Relaxed structures: MgS

In MgS, every Mg atom was replaced by Mn, Zn or Sr. Each began in the structure of MgS, and the atoms and the lattice relaxed within its symmetry.

MgS (Fm-3m), relaxed in PBE (VASP):
{"group": "Fm-3m", "cell": {"a": 5.223}, "sites": [["Mg", "4a", 0, 0, 0], ["S", "4b", 0, 0, 0.5]]}

ZnS (Fm-3m), unstable to distortion according to a learned potential, relaxed in PBE (VASP):
{"group": "Fm-3m", "cell": {"a": 5.106}, "sites": [["S", "4b", 0, 0, 0.5], ["Zn", "4a", 0, 0, 0]]}

MnS (Fm-3m), held on the lattice of MgS, spin-polarized, relaxed in PBE (VASP):
{"group": "Fm-3m", "cell": {"a": 5.223}, "sites": [["Mn", "4a", 0, 0, 0], ["S", "4b", 0, 0, 0.5]]}
